Relaxed structures: Sc12GaAl3

One point defect at a time was put into Sc12GaAl3: Al vacancy (site 2 of 2); Sc vacancy (site 3 of 5); Sc interstitial. The perfect cell has 32 atoms. Its lattice was held, and the atoms relaxed.

A neutral Al vacancy (site 2 of 2) in Sc12GaAl3 (P4/mmm), 32-atom cell, relaxed in r2SCAN:
{"group": "I4mm", "cell": {"a": 6.243, "c": 35.322}, "sites": [["Al", "2a", 0, 0, 0.2508], ["Al", "2a", 0, 0, 0.3756], ["Al", "2a", 0, 0, 0.6243], ["Al", "2a", 0, 0, 0.7502], ["Al", "2a", 0, 0, 0.8757], ["Ga", "2a", 0, 0, 0.4999], ["Ga", "2a", 0, 0, 0.9995], ["Sc", "4b", 0, 0.5, 0.1242], ["Sc", "4b", 0, 0.5, 0.2508], ["Sc", "4b", 0, 0.5, 0.3758], ["Sc", "4b", 0, 0.5, 0.4992], ["Sc", "8c", 0.2442, 0.2442, 0.5596], ["Sc", "8c", 0.2444, 0.2444, 0.6893], ["Sc", "8c", 0.2495, 0.2495, 0.4378], ["Sc", "8c", 0.2496, 0.2496, 0.8132]]}

A neutral Al vacancy (site 2 of 2) in Sc12GaAl3 (P4/mmm), 32-atom cell, relaxed in PBEsol:
{"group": "I4mm", "cell": {"a": 6.168, "c": 34.896}, "sites": [["Al", "2a", 0, 0, 0.2507], ["Al", "2a", 0, 0, 0.3756], ["Al", "2a", 0, 0, 0.6243], ["Al", "2a", 0, 0, 0.7499], ["Al", "2a", 0, 0, 0.8757], ["Ga", "2a", 0, 0, 0.5002], ["Ga", "2a", 0, 0, 0.9995], ["Sc", "4b", 0, 0.5, 0.1242], ["Sc", "4b", 0, 0.5, 0.2503], ["Sc", "4b", 0, 0.5, 0.3758], ["Sc", "4b", 0, 0.5, 0.4997], ["Sc", "8c", 0.245, 0.245, 0.5601], ["Sc", "8c", 0.245, 0.245, 0.6886], ["Sc", "8c", 0.2498, 0.2498, 0.8131], ["Sc", "8c", 0.2499, 0.2499, 0.4382]]}

A neutral Sc vacancy (site 3 of 5) in Sc12GaAl3 (P4/mmm), 32-atom cell, relaxed in r2SCAN:
{"group": "I4mm", "cell": {"a": 6.243, "c": 35.322}, "sites": [["Al", "4b", 0, 0.5, 0.1245], ["Al", "4b", 0, 0.5, 0.2474], ["Al", "4b", 0, 0.5, 0.3756], ["Ga", "4b", 0, 0.5, 0.0027], ["Sc", "2a", 0, 0, 0.0013], ["Sc", "2a", 0, 0, 0.2486], ["Sc", "2a", 0, 0, 0.3753], ["Sc", "2a", 0, 0, 0.5036], ["Sc", "2a", 0, 0, 0.6242], ["Sc", "2a", 0, 0, 0.7465], ["Sc", "2a", 0, 0, 0.8761], ["Sc", "8c", 0.2444, 0.2444, 0.0658], ["Sc", "8c", 0.2449, 0.2449, 0.1833], ["Sc", "8c", 0.2483, 0.2483, 0.4391], ["Sc", "8c", 0.2486, 0.2486, 0.8119]]}

A neutral Sc vacancy (site 3 of 5) in Sc12GaAl3 (P4/mmm), 32-atom cell, relaxed in PBEsol:
{"group": "I4mm", "cell": {"a": 6.168, "c": 34.896}, "sites": [["Al", "4b", 0, 0.5, 0.1244], ["Al", "4b", 0, 0.5, 0.2477], ["Al", "4b", 0, 0.5, 0.3756], ["Ga", "4b", 0, 0.5, 0.0023], ["Sc", "2a", 0, 0, 0.0009], ["Sc", "2a", 0, 0, 0.249], ["Sc", "2a", 0, 0, 0.3756], ["Sc", "2a", 0, 0, 0.5029], ["Sc", "2a", 0, 0, 0.6242], ["Sc", "2a", 0, 0, 0.7472], ["Sc", "2a", 0, 0, 0.8759], ["Sc", "8c", 0.2456, 0.2456, 0.0649], ["Sc", "8c", 0.246, 0.246, 0.184], ["Sc", "8c", 0.2489, 0.2489, 0.4391], ["Sc", "8c", 0.249, 0.249, 0.812]]}

A neutral Sc interstitial in Sc12GaAl3 (P4/mmm), 32-atom cell, relaxed in r2SCAN:
33
Lattice="-4.4141 4.4141 0 -4.4141 -4.4141 0 0 4.4141 17.661" pbc="T T T"
Sc -4.099 0.042 0.027
Sc -0.315 0.042 0.027
Ga -2.207 -2.089 0.078
Sc -6.621 -0.322 0.634
Sc -4.423 -2.068 2.254
Sc -4.405 2.346 2.254
Sc -2.207 0.158 2.509
Sc -6.621 0.276 2.978
Al -2.207 2.329 4.642
Sc -4.298 0.165 4.672
Al -6.621 2.435 4.707
Sc -4.53 4.58 4.672
Sc -6.621 0.13 6.711
Sc -2.207 0.152 6.815
Sc -4.412 -2.07 6.87
Sc -4.416 2.344 6.87
Sc -4.439 0.099 8.979
Al -6.621 2.294 8.97
Al -2.207 2.318 8.976
Sc -4.39 4.513 8.979
Sc -4.413 2.271 11.086
Sc -6.621 4.472 11.145
Sc -4.415 6.685 11.086
Sc -2.207 4.469 11.199
Sc -4.373 0.036 13.267
Al -6.621 2.247 13.277
Al -2.207 2.214 13.266
Sc -4.456 4.45 13.267
Sc -2.207 4.395 15.253
Sc -6.621 4.409 15.388
Sc -4.383 2.214 15.597
Sc -4.446 6.628 15.597
Ga -2.207 6.254 17.256

A neutral Sc interstitial in Sc12GaAl3 (P4/mmm), 32-atom cell, relaxed in PBEsol:
33
Lattice="-4.3614 4.3614 0 -4.3614 -4.3614 0 0 4.3614 17.4482" pbc="T T T"
Ga -2.181 -2.024 0.047
Sc -4.078 0.034 0.024
Sc -0.283 0.034 0.024
Sc -6.542 -0.25 0.631
Sc -4.385 -2.053 2.208
Sc -4.338 2.308 2.208
Sc -2.181 0.138 2.422
Sc -6.542 0.265 2.934
Sc -4.251 0.149 4.602
Al -2.181 2.291 4.574
Al -6.542 2.399 4.643
Sc -4.471 4.511 4.602
Sc -6.542 0.119 6.642
Sc -2.181 0.141 6.735
Sc -4.36 -2.053 6.769
Sc -4.363 2.308 6.769
Sc -4.382 0.094 8.868
Al -6.542 2.264 8.862
Al -2.181 2.285 8.867
Sc -4.341 4.456 8.868
Sc -4.361 2.243 10.97
Sc -6.542 4.421 11.006
Sc -4.362 6.604 10.97
Sc -2.181 4.417 11.051
Sc -4.327 0.038 13.121
Al -6.542 2.219 13.129
Al -2.181 2.197 13.113
Sc -4.396 4.399 13.121
Sc -2.181 4.335 15.119
Sc -6.542 4.379 15.206
Sc -4.35 2.193 15.406
Sc -4.373 6.554 15.406
Ga -2.181 6.186 17.14
